Monoclinic AuNCO from first principles

AuNCO was built from AgNCO (Cmcm) by rearranging the C and O atoms into a pattern of space group Amm2, then replacing Ag by Au.

How was it computed?
rev-vdW-DF2: plane-wave DFT (VASP), gave the structure
G0W0@HSE06: many-body GW (VASP), at the rev-vdW-DF2 geometry

Computing times, on virtual CPUs of a shared Intel Xeon server
Method | k-points | One run
rev-vdW-DF2 (VASP) | 8×4×5 | 1.8 min on 1 CPU
r2SCAN+rVV10 (VASP) | 8×4×5 | 2.3 min on 4 CPUs
MGGAC (VASP) | 8×4×5 | 4.1 min on 1 CPU
r2SCAN50 (VASP) | 5×3×3 | 3.5 min on 12 CPUs
HSE06 (VASP) | 5×3×3 | 2.2 min on 12 CPUs
G0W0@HSE06 (VASP) | 4×2×2 | 18 min on 16 CPUs
evGW0@r2SCAN (VASP) | 4×2×2 | 17 min on 16 CPUs
G0W0+BSE (VASP) | 8×5×5 | 35 min on 16 CPUs
One run is the wall time to compute the 8-atom cell from scratch, at fixed geometry with those k-points, plus any analysis of its bands, orbitals and charges, which differs between methods. The time of a method with +BSE in its name includes its semilocal bands and screening, but not the run whose gap it borrows.

The cell's proportions changed by 36% as it relaxed. A machine-learned potential finds that this structure, once disturbed, distorts and gains at least 66 meV per atom. The G0W0@HSE06 k-mesh misses a band edge, which was reached by a step of 0.12 eV along the rev-vdW-DF2 bands. The formation energy's elemental references include diamond-cubic C. Optical values are for the mean permittivity over polarisations, from direct transitions, broadened by 0.1 eV or more, and lack excitons, local fields and phonons. They have a k-mesh of their own (16×8×10), which can leave them a few per cent off. For G0W0@HSE06 they come from the transitions of rev-vdW-DF2, all moved by the difference between the direct gaps, which can jump by a few tenths of an eV where that gap changes its k-point or its bands. The onset of absorption is not the band gap. In tests on known crystals, it was typically 23% too low in PBEsol and 8% too low in r2SCAN.

What does the calculation predict?
Property | Method and value
Band gap (eV) | rev-vdW-DF2 gives 0.50, G0W0@HSE06 gives 1.73
Formation energy (eV/atom) | rev-vdW-DF2 gives 0.518
Volume per atom (Å³) | rev-vdW-DF2 gives 14.51
Onset of strong absorption (10 per μm), in eV | rev-vdW-DF2 gives 1.77, G0W0@HSE06 gives 2.25

In rev-vdW-DF2 the gap is indirect; the valence edge is mainly Au d and O p; the conduction edge is mainly Au s, N p and O p. The self-consistent evGW0@r2SCAN in the program VASP gives a band gap of 1.42 eV. r2SCAN50 typically makes a semiconductor's gap 2.2 eV too wide. The hybrid r2SCAN50 in the program VASP disagrees on the band gap, giving 3.84 eV. LDA in the program GPAW disagrees on the volume per atom, giving 13.12 Å³.

What is known of its stability?
At 0 K, rev-vdW-DF2 finds it unstable against strain. In rev-vdW-DF2 it is unstable against its elements.

Where are the atoms?
data_AuNCO
_symmetry_space_group_name_H-M 'Pm'
_symmetry_Int_Tables_number 6
_cell_length_a 3.506
_cell_length_b 6.172
_cell_length_c 5.365
_cell_angle_alpha 90
_cell_angle_beta 90.17
_cell_angle_gamma 90
loop_
_atom_site_label
_atom_site_fract_x
_atom_site_fract_y
_atom_site_fract_z
C1 0.199 0.5 0.7098
O1 0.5146 0 0.342
N1 0.2537 0.5 0.4908
N2 0.6921 0 0.5415
O2 0.3123 0.5 0.2563
C2 0.8524 0 0.7379
Au1 0.088 0.233 0.9609